Relaxed structures: VMnNiSi

In VMnNiSi at 16 GPa, every Si atom was replaced by Ge or Sn. Each began in the structure of VMnNiSi, and the atoms and the lattice relaxed at 16 GPa within its symmetry.

VMnNiSi (F-43m), at 16 GPa, spin-polarized, relaxed in PBE (VASP):
{"group": "F-43m", "cell": {"a": 5.573}, "sites": [["Mn", "4d", 0.25, 0.25, 0.75], ["Ni", "4c", 0.25, 0.25, 0.25], ["Si", "4b", 0, 0, 0.5], ["V", "4a", 0, 0, 0]]}

VMnNiGe (F-43m), at 16 GPa, spin-polarized, relaxed in PBE (VASP):
{"group": "F-43m", "cell": {"a": 5.665}, "sites": [["Ge", "4b", 0, 0, 0.5], ["Mn", "4d", 0.25, 0.25, 0.75], ["Ni", "4c", 0.25, 0.25, 0.25], ["V", "4a", 0, 0, 0]]}

VMnNiSn (F-43m), at 16 GPa, spin-polarized, relaxed in PBE (VASP):
{"group": "F-43m", "cell": {"a": 5.895}, "sites": [["Mn", "4d", 0.25, 0.25, 0.75], ["Ni", "4c", 0.25, 0.25, 0.25], ["Sn", "4b", 0, 0, 0.5], ["V", "4a", 0, 0, 0]]}
